Crystal record: SrY2FeO5 (P4/mbm)

The starting structure is that of BaPr2CuO5 (P4/mbm), with Cu replaced by Fe, Pr replaced by Y, and Ba replaced by Sr.

VASP relaxed the atoms and the lattice in PBE+U, with PBE PAW potentials (O, Fe_pv, Sr_sv, Y_sv), a 520 eV cutoff, Gaussian smearing of 0.05 eV, U = 5.3 eV on Fe d and 4×4×4 k-points along the computed cell's own vectors. r2SCAN was run once at that geometry, with no U, from the same starting spins. The spins are collinear and spin–orbit coupling is left out, so no moment has an orbital part. An atom's moment is the part within a sphere round it, so the atoms' moments needn't add up to the cell's. In a test, such moments on V to Ni lay typically 0.2 to 0.4 μB from measured ordered moments. In a test, a search of spin orders like the one below ended with antiparallel spins for three in four known antiferromagnets, and with parallel ones for seven in eight ferromagnets.

Computing times, on virtual CPUs of a shared Intel Xeon server
Method | k-points | Work | Runs | Total CPU time
PBE+U (VASP) | 4×4×4 | 1 cell of 18 atoms, relaxed | 4 | 62 min
r2SCAN (VASP) | 4×4×4 | 1 cell of 18 atoms, fixed geometry | 1 | 33 min
A total includes any relaxation, mostly from another method's geometry, and further runs for band edges, spin states, other properties or references, whose cells and meshes can differ.

The PBE+U formation energy is against the pure elements, each relaxed by the same method but with no U on Fe. It includes the fitted corrections of Wang et al. (2021) that the Materials Project uses: −0.687 eV for each O and −2.256 eV for each Fe. In a test on known compounds, such values lay typically 0.05 eV per atom from measured enthalpies, and over 0.18 in one case of ten. It doesn't show whether the crystal is stable against other compounds.

The crystal is tetragonal, P4/mbm (No. 127), with a = 6.500 Å, c = 5.811 Å. These and the sites are of the conventional cell, and the computed one has 18 atoms.

Element | Site | Position | Spin moment in PBE+U (μB) | Spin moment in r2SCAN (μB)
O | 8k | 0.3545, 0.1455, 0.2479 | 0.06 | 0.09
O | 2b | 0, 0, 1/2 | 0.01 | 0.01
Fe | 2d | 0, 1/2, 0 | 3.68 | 3.55
Sr | 2a | 0, 0, 0 | −0.01 | −0.01
Y | 4h | 0.1744, 0.3256, 1/2 | 0.03 | 0.03

Property | Method and value
Net spin moment of the 18-atom cell | PBE+U gives 8.00 μB, r2SCAN gives 8.00 μB
Formation energy | PBE+U gives −3.169 eV/atom
Volume | PBE+U gives 13.64 Å³ per atom

In PBE+U the state given has parallel spins, and a gap at the computed k-points. Its spins started with sizes of 5 μB on Fe. The crystal was first relaxed from a start with parallel spins, and one other pattern of signs was then tried at that geometry. The first state is the one given. The other had antiparallel spins that cancel, and lay 2 meV per atom of Fe above it. So small a difference leaves the true order open. The relaxation kept the symmetry of the atoms and their starting spins. Any distortions of under 0.02 Å were then averaged out.